Li2CrMn2O7 (P-1)

The starting structure is that of Na2Mn3O7 (P-1), with the Mn on one of its sites replaced by Cr, and Na replaced by Li.

VASP relaxed the atoms and the lattice in PBE+U, with PBE PAW potentials (Li_sv, O, Cr_pv, Mn_pv), a 520 eV cutoff, Gaussian smearing of 0.05 eV, U = 3.7 eV on Cr d, U = 3.9 eV on Mn d and 4×4×4 k-points along the computed cell's own vectors. r2SCAN was run once at that geometry, with no U, from the same starting spins. Its potential for Cr has the 3p shell in the core. The spins are collinear and spin–orbit coupling is left out, so no moment has an orbital part. An atom's moment is the part within a sphere round it, so the atoms' moments needn't add up to the cell's. In a test, such moments on V to Ni lay typically 0.2 to 0.4 μB from measured ordered moments. In a test, a search of spin orders like the one below ended with antiparallel spins for three in four known antiferromagnets, and with parallel ones for seven in eight ferromagnets.

Computing times, on virtual CPUs of a shared Intel Xeon server
Method | k-points | Work | Runs | Total CPU time
PBE+U (VASP) | 4×4×4 | 1 cell of 24 atoms, relaxed | 4 | 3.9 h
r2SCAN (VASP) | 4×4×4 | 1 cell of 24 atoms, fixed geometry | 1 | 2 h
A total includes any relaxation, mostly from another method's geometry, and further runs for band edges, spin states, other properties or references, whose cells and meshes can differ.

The PBE+U formation energy is against the pure elements, each relaxed by the same method but with no U on Cr or Mn. It includes the fitted corrections of Wang et al. (2021) that the Materials Project uses: −0.687 eV for each O, −1.999 eV for each Cr and −1.668 eV for each Mn. In a test on known compounds, such values lay typically 0.05 eV per atom from measured enthalpies, and over 0.18 in one case of ten. It doesn't show whether the crystal is stable against other compounds.

Net spin moment of the 24-atom cell: PBE+U gives 16.00 μB, r2SCAN gives 15.99 μB
Formation energy: PBE+U gives −2.076 eV/atom
Volume: PBE+U gives 10.41 Å³ per atom

In PBE+U the state given has parallel spins, and a gap at the computed k-points. Its spins started with sizes of 4 μB on Cr and 5 μB on Mn. The crystal was first relaxed from a start with parallel spins, and two other patterns of signs were then tried at that geometry. The first state is the one given. The nearest other had antiparallel spins that don't cancel, with a net moment of 2.00 μB for this cell, and lay 35 meV per atom of Cr or Mn above it. An order that wasn't tried may lie lower. The relaxation kept the symmetry of the atoms and their starting spins. Any distortions of under 0.02 Å were then averaged out.

The crystal is triclinic (P-1). Its 24-atom cell in fractional coordinates:
a, b, c = 6.515, 5.987, 7.684 Å; α, β, γ = 100.72°, 113.87°, 105.06°
Li 0.317 0.6959 0.4666
Li 0.683 0.3041 0.5334
Li 0.3474 0.8493 0.068
Li 0.6526 0.1507 0.932
O 0.5527 0.3318 0.7321
O 0.4473 0.6682 0.2679
O 0.8759 0.0819 0.581
O 0.1241 0.9181 0.419
O 0.3144 0.5234 0.8672
O 0.6856 0.4766 0.1328
O 0.8587 0.6516 0.571
O 0.1413 0.3484 0.429
O 0.9859 0.7777 0.9934
O 0.0141 0.2223 0.0066
O 0.3954 0.181 0.2571
O 0.6046 0.819 0.7429
O 0.7339 0.9313 0.1428
O 0.2661 0.0687 0.8572
Cr 0.2211 0.2289 0.6349
Cr 0.7789 0.7711 0.3651
Mn 0.9239 0.9259 0.7826
Mn 0.0761 0.0741 0.2174
Mn 0.3534 0.3606 0.074
Mn 0.6466 0.6394 0.926

Spin moments in μB, in the same order of atoms:
PBE+U: 0.00 0.00 0.00 0.00 −0.10 −0.10 −0.06 −0.06 −0.08 −0.08 −0.16 −0.16 −0.08 −0.08 −0.06 −0.06 −0.07 −0.07 2.23 2.23 3.15 3.15 3.16 3.16
r2SCAN: 0.00 0.00 0.00 0.00 −0.04 −0.04 −0.01 −0.01 −0.01 −0.01 −0.13 −0.13 −0.01 −0.01 0.03 0.03 −0.01 −0.01 2.14 2.14 2.94 2.94 2.94 2.94